Relaxed structures: ZnInGaSe3Te

One point defect at a time was put into ZnInGaSe3Te: Te-on-Se antisite (site 3 of 3); Zn interstitial. The perfect cell has 35 atoms. Its lattice was held, and the atoms relaxed.

ZnInGaSe3Te (P1), relaxed in r2SCAN+rVV10:
35
Lattice="2.6436 8.6766 -5.5983 8.7162 -2.9783 -5.603 -2.7866 -8.8023 -5.6075" pbc="T T T"
Te 7.021 -1.755 -15.173
Ga 8.549 -0.046 -13.929
Se 7.096 -4.498 -12.707
Se 4.266 -1.484 -12.712
Se 6.967 1.328 -12.704
Zn 5.8 -5.955 -11.21
In 2.737 -2.946 -11.193
In 8.552 -2.947 -11.192
Zn 5.671 -0.128 -11.207
In 8.424 2.88 -11.189
Se 7.25 -7.219 -9.67
Se 1.306 -1.391 -9.668
Se 7.122 -1.392 -9.668
Se 6.993 4.435 -9.665
Te 4.249 -4.605 -9.572
Te 4.121 1.222 -9.569
Te 9.936 1.221 -9.568
Ga -0.038 -2.895 -8.329
Ga 5.777 -2.896 -8.328
Ga 5.649 2.931 -8.325
Se -1.492 -7.347 -7.107
Se 1.494 -4.333 -7.111
Se 7.309 -4.335 -7.11
Se 4.195 -1.521 -7.103
Se 1.365 1.493 -7.108
Se 7.181 1.492 -7.107
Se 4.067 4.305 -7.1
In -0.035 -5.796 -5.592
Zn 2.899 -2.978 -5.606
In 5.652 0.03 -5.588
Zn 2.771 2.849 -5.603
Se 4.221 1.585 -4.064
Te 1.348 -1.628 -3.968
Ga 2.877 0.081 -2.724
Zn -0.001 -0.001 -0.002

A neutral Te-on-Se antisite (site 3 of 3) in ZnInGaSe3Te (P1), 35-atom cell, relaxed in r2SCAN:
35
Lattice="2.6534 8.7375 -5.6203 8.7895 -3.0174 -5.6338 -2.8109 -8.8796 -5.6601" pbc="T T T"
Ga 8.584 -0.045 -14.069
Se 7.134 -4.562 -12.777
Se 4.291 -1.503 -12.778
Se 7.043 1.316 -12.778
Zn 5.808 -6.019 -11.309
In 2.766 -2.98 -11.265
Zn 5.74 -0.158 -11.298
In 8.496 2.869 -11.25
In 8.562 -3.072 -11.17
Se 7.282 -7.295 -9.8
Se 1.272 -1.437 -9.778
Te 4.405 -10.507 -9.685
Se 7.135 -1.448 -9.712
Te 4.198 1.255 -9.692
Se 7.035 4.435 -9.745
Te 4.277 -4.648 -9.641
Te 10.031 1.229 -9.612
Ga -0.066 -2.907 -8.38
Ga 5.779 -2.933 -8.361
Ga 5.694 2.949 -8.377
Se -1.481 -7.429 -7.162
Se 1.478 -4.33 -7.154
Te 1.463 1.396 -7.181
Se 7.334 -4.355 -7.146
Se 4.203 -1.545 -7.138
Se 7.201 1.499 -7.144
Se 4.138 4.317 -7.107
In -0.039 -5.84 -5.662
Zn 8.771 -3.005 -5.651
Zn 2.904 -3.001 -5.626
In 5.67 0.018 -5.633
Zn 2.874 2.899 -5.545
Se 4.29 1.563 -4.037
Te 1.372 -1.674 -3.936
Ga 2.906 0.064 -2.726

A neutral Te-on-Se antisite (site 3 of 3) in ZnInGaSe3Te (P1), 35-atom cell, relaxed in PBEsol:
35
Lattice="2.6174 8.6209 -5.5813 8.6814 -2.9774 -5.5899 -2.7691 -8.7544 -5.6087" pbc="T T T"
Te 6.946 -1.781 -15.157
Ga 8.487 -0.043 -13.959
Se 7.008 -4.467 -12.698
Se 4.281 -1.512 -12.708
Se 6.921 1.329 -12.706
Zn 5.741 -5.936 -11.214
In 2.735 -2.933 -11.173
Zn 5.675 -0.156 -11.213
In 8.391 2.835 -11.163
In 8.456 -3.024 -11.078
Se 7.231 -7.148 -9.692
Se 1.292 -1.366 -9.672
Se 1.504 -7.168 -9.584
Se 7.079 -1.38 -9.608
Te 4.119 1.2 -9.596
Se 6.978 4.422 -9.647
Te 4.196 -4.621 -9.538
Te 9.876 1.172 -9.516
Ga -0.063 -2.86 -8.313
Ga 5.705 -2.887 -8.295
Ga 5.625 2.91 -8.316
Se -1.496 -7.296 -7.127
Se 1.501 -4.298 -7.126
Se 7.281 -4.322 -7.119
Se 4.106 -1.489 -7.104
Te 1.486 1.343 -7.149
Se 7.151 1.446 -7.118
Se 4.044 4.283 -7.079
In -0.034 -5.754 -5.612
Zn 2.867 -2.959 -5.578
Zn 8.664 -2.967 -5.606
In 5.6 0.021 -5.585
Zn 2.841 2.856 -5.5
Te 1.322 -1.691 -3.877
Ga 2.871 0.062 -2.708

A neutral Te-on-Se antisite (site 3 of 3) in ZnInGaSe3Te (P1), 35-atom cell, relaxed in r2SCAN+rVV10:
35
Lattice="2.6436 8.6766 -5.5983 8.7162 -2.9783 -5.603 -2.7866 -8.8023 -5.6075" pbc="T T T"
Ga 8.529 -0.015 -13.985
Se 7.057 -4.488 -12.708
Se 4.285 -1.494 -12.713
Se 6.973 1.341 -12.716
Zn 5.769 -5.955 -11.234
In 2.749 -2.937 -11.196
Zn 5.71 -0.145 -11.233
In 8.433 2.871 -11.19
In 8.489 -3.021 -11.1
Se 7.244 -7.193 -9.712
Se 1.289 -1.391 -9.696
Se 7.006 4.44 -9.673
Te 4.359 -10.419 -9.605
Te 4.235 -4.608 -9.571
Se 7.1 -1.393 -9.629
Te 4.163 1.245 -9.633
Te 9.942 1.226 -9.553
Ga -0.057 -2.867 -8.322
Ga 5.736 -2.891 -8.309
Ga 5.657 2.942 -8.335
Se -1.49 -7.349 -7.118
Se 1.486 -4.303 -7.118
Se 7.29 -4.325 -7.116
Se 4.147 -1.508 -7.107
Te 1.473 1.377 -7.143
Se 7.163 1.481 -7.12
Se 4.086 4.303 -7.085
In -0.041 -5.781 -5.619
Zn 2.885 -2.971 -5.589
Zn 8.702 -2.971 -5.622
In 5.621 0.034 -5.603
Zn 2.862 2.883 -5.511
Se 4.28 1.582 -3.993
Te 1.351 -1.668 -3.902
Ga 2.887 0.072 -2.713

A neutral Zn interstitial in ZnInGaSe3Te (P1), 35-atom cell, relaxed in r2SCAN:
36
Lattice="2.6534 8.7375 -5.6203 8.7895 -3.0174 -5.6338 -2.8109 -8.8796 -5.6601" pbc="T T T"
Te 7.106 -1.896 -15.149
Ga 8.659 -0.171 -14
Se 4.334 -1.573 -12.802
Se 7.096 -4.647 -12.67
Se 7.111 1.176 -12.713
In 2.827 -3.11 -11.268
Zn 5.813 -0.352 -11.325
Zn 5.822 -6.119 -11.185
In 8.498 2.811 -11.192
In 8.596 -3.161 -11.113
Te 4.316 1.232 -9.774
Se 7.328 -7.374 -9.676
Se 1.199 -1.542 -9.728
Se 7.145 -1.519 -9.655
Se 7.007 4.354 -9.678
Te 10.041 1.154 -9.563
Se 1.444 -7.302 -9.548
Te 4.266 -4.806 -9.536
Ga 5.772 -3.041 -8.374
Zn 2.69 -0.207 -8.292
Ga -0.12 -3.004 -8.239
Ga 5.756 2.871 -8.231
Se -1.523 -7.51 -7.125
Se 1.494 -4.394 -7.099
Se 7.329 -4.388 -7.071
Se 7.278 1.412 -7.078
Se 4.095 4.175 -7.088
Se 4.203 -1.662 -6.971
Se 1.404 1.441 -6.955
In -0.107 -5.88 -5.664
Zn 8.723 -2.996 -5.607
Zn 2.813 -3.11 -5.491
Zn 2.904 2.822 -5.469
In 5.722 0.023 -5.45
Te 1.356 -1.75 -3.809
Ga 2.91 0.008 -2.657

A neutral Zn interstitial in ZnInGaSe3Te (P1), 35-atom cell, relaxed in PBEsol:
36
Lattice="2.6174 8.6209 -5.5813 8.6814 -2.9774 -5.5899 -2.7691 -8.7544 -5.6087" pbc="T T T"
Te 6.976 -1.902 -15.016
Ga 8.538 -0.143 -13.903
Se 4.318 -1.597 -12.718
Se 6.97 -4.533 -12.603
Se 6.96 1.212 -12.65
In 2.812 -3.069 -11.158
Zn 5.763 -0.355 -11.237
Zn 5.757 -6.018 -11.095
In 8.392 2.77 -11.103
In 8.502 -3.126 -11.015
Se 1.184 -1.514 -9.673
Te 4.272 1.215 -9.707
Se 7.276 -7.208 -9.576
Se 7.106 -1.453 -9.553
Se 6.969 4.352 -9.575
Te 9.862 1.078 -9.455
Se 1.476 -7.171 -9.444
Te 4.174 -4.782 -9.427
Ga 5.716 -3.003 -8.307
Ga -0.132 -2.971 -8.172
Zn 2.656 -0.197 -8.226
Ga 5.695 2.849 -8.165
Se -1.533 -7.374 -7.099
Se 1.52 -4.36 -7.078
Se 7.291 -4.387 -7.055
Se 7.228 1.359 -7.049
Se 4.015 4.162 -7.041
Se 4.148 -1.627 -6.897
Se 1.388 1.435 -6.9
In -0.107 -5.782 -5.616
Zn 8.601 -2.953 -5.582
Zn 2.774 -3.078 -5.435
In 5.664 0.034 -5.409
Zn 2.872 2.791 -5.413
Te 1.297 -1.79 -3.738
Ga 2.87 -0.01 -2.642

A neutral Zn interstitial in ZnInGaSe3Te (P1), 35-atom cell, relaxed in r2SCAN+rVV10:
36
Lattice="2.6436 8.6766 -5.5983 8.7162 -2.9783 -5.603 -2.7866 -8.8023 -5.6075" pbc="T T T"
Te 7.048 -1.867 -15.055
Ga 8.592 -0.126 -13.921
Se 4.327 -1.564 -12.737
Se 7.025 1.213 -12.653
Se 7.012 -4.564 -12.604
Zn 5.788 -0.34 -11.257
In 2.817 -3.065 -11.197
Zn 5.78 -6.049 -11.111
In 8.434 2.811 -11.133
In 8.533 -3.114 -11.048
Se 1.195 -1.517 -9.671
Te 4.291 1.232 -9.723
Se 7.287 -7.261 -9.591
Se 7.119 -1.471 -9.577
Se 6.986 4.36 -9.603
Se 1.458 -7.208 -9.452
Te 4.214 -4.767 -9.464
Te 9.94 1.143 -9.501
Ga 5.739 -3.008 -8.323
Ga -0.123 -2.968 -8.179
Zn 2.676 -0.192 -8.236
Ga 5.724 2.864 -8.187
Se -1.53 -7.427 -7.083
Se 1.501 -4.362 -7.062
Se 7.243 1.388 -7.056
Se 4.053 4.166 -7.061
Se 7.294 -4.377 -7.048
Se 4.176 -1.636 -6.918
Se 1.401 1.448 -6.911
In -0.111 -5.815 -5.619
Zn 8.647 -2.961 -5.591
Zn 2.796 -3.083 -5.448
In 5.68 0.046 -5.417
Zn 2.894 2.814 -5.431
Te 1.333 -1.751 -3.771
Ga 2.888 0.013 -2.645
